Relaxed structures: BeGeAs2

Films of BeGeAs2 with (11-20) faces were cut to different thicknesses. Each has the bulk's composition, and bare surfaces. Indices refer to the conventional cell of the ordered crystal (R3m). The in-plane lattice was held at the bulk's, and all atoms relaxed.

The (11-20) surface of BeGeAs2 (R3m), 3.9 Å film, relaxed in PBE (GPAW):
8
Lattice="6.6852 0 0 -2.2385 6.3154 0 0 0 14.9342" pbc="T T F"
As 5.519 1.015 6.266
As 0.819 3.971 6.36
Ge 1.365 6.23 7.133
Be -1.04 2.993 7.287
Be -2.16 6.151 7.647
Ge 2.484 3.073 7.801
As 1.939 0.813 8.574
As 4.399 4.173 8.668

The (11-20) surface of BeGeAs2 (R3m), 5.8 Å film, relaxed in PBE (GPAW):
12
Lattice="6.6852 0 0 -2.2385 6.3154 0 0 0 16.8685" pbc="T T F"
As 5.669 0.899 6.305
As 1.037 3.85 6.274
Ge 1.354 6.201 6.852
Be -0.982 3.043 6.987
Be 6.266 0.076 8.434
As 1.859 0.798 8.434
Ge 2.158 3.303 8.434
As 4.471 4.15 8.434
Be -0.982 3.043 9.882
Ge 1.354 6.201 10.017
As 5.669 0.899 10.564
As 1.037 3.85 10.594

The (11-20) surface of BeGeAs2 (R3m), 7.7 Å film, relaxed in PBE (GPAW):
16
Lattice="6.6852 0 0 -2.2385 6.3154 0 0 0 18.8027" pbc="T T F"
As 5.706 0.889 6.267
As 1.013 3.857 6.293
Ge 1.418 6.209 6.847
Be -0.987 3.003 7.03
Be 6.416 0.027 8.369
As 1.957 0.768 8.412
Ge 2.225 3.247 8.353
As 4.502 4.104 8.499
As 5.621 0.946 10.304
Ge 3.344 0.09 10.45
Be 5.296 3.185 10.434
As 0.838 3.925 10.391
Be -2.106 6.161 11.772
Ge 2.537 3.051 11.956
As 2.133 0.7 12.51
As 4.587 4.047 12.536

The (11-20) surface of BeGeAs2 (R3m), 9.7 Å film, relaxed in PBE (GPAW):
20
Lattice="6.6852 0 0 -2.2385 6.3154 0 0 0 20.737" pbc="T T F"
As 5.731 0.867 6.297
As 1.055 3.839 6.28
Ge 1.432 6.188 6.832
Be -0.944 2.999 7.011
Be 6.406 0.004 8.414
As 1.945 0.774 8.378
Ge 2.259 3.256 8.363
As 4.539 4.093 8.461
Ge 3.344 0.074 10.368
As 5.641 0.906 10.368
Be 5.365 3.182 10.368
As 0.888 3.9 10.368
Be 6.406 0.004 12.323
As 4.539 4.093 12.276
As 1.945 0.774 12.359
Ge 2.259 3.256 12.374
Be -0.944 2.999 13.726
Ge 1.432 6.188 13.904
As 5.731 0.867 14.44
As 1.055 3.839 14.457
